Relaxed structures: Mo2VN3

In Mo2VN3 at 1.5 GPa, every V atom was replaced by Ti or Ta. Each began in the structure of Mo2VN3, and the atoms and the lattice relaxed at 1.5 GPa within its symmetry.

Mo2VN3 (P-3m1), at 1.5 GPa, relaxed in PBEsol (GPAW):
{"group": "P-3m1", "cell": {"a": 2.811, "c": 8.178}, "sites": [["Mo", "2d", "1/3", "2/3", 0.3237], ["N", "1b", 0, 0, 0.5], ["N", "2d", "1/3", "2/3", 0.8475], ["V", "1a", 0, 0, 0]]}

Mo2TiN3 (P-3m1), at 1.5 GPa, relaxed in PBEsol (GPAW):
{"group": "P-3m1", "cell": {"a": 2.951, "c": 7.643}, "sites": [["Mo", "2d", "1/3", "2/3", 0.319], ["N", "1b", 0, 0, 0.5], ["N", "2d", "1/3", "2/3", 0.8467], ["Ti", "1a", 0, 0, 0]]}

Mo2TaN3 (P-3m1), at 1.5 GPa, relaxed in PBEsol (GPAW):
{"group": "P-3m1", "cell": {"a": 2.862, "c": 8.463}, "sites": [["Mo", "2d", "1/3", "2/3", 0.3326], ["N", "1b", 0, 0, 0.5], ["N", "2d", "1/3", "2/3", 0.8316], ["Ta", "1a", 0, 0, 0]]}
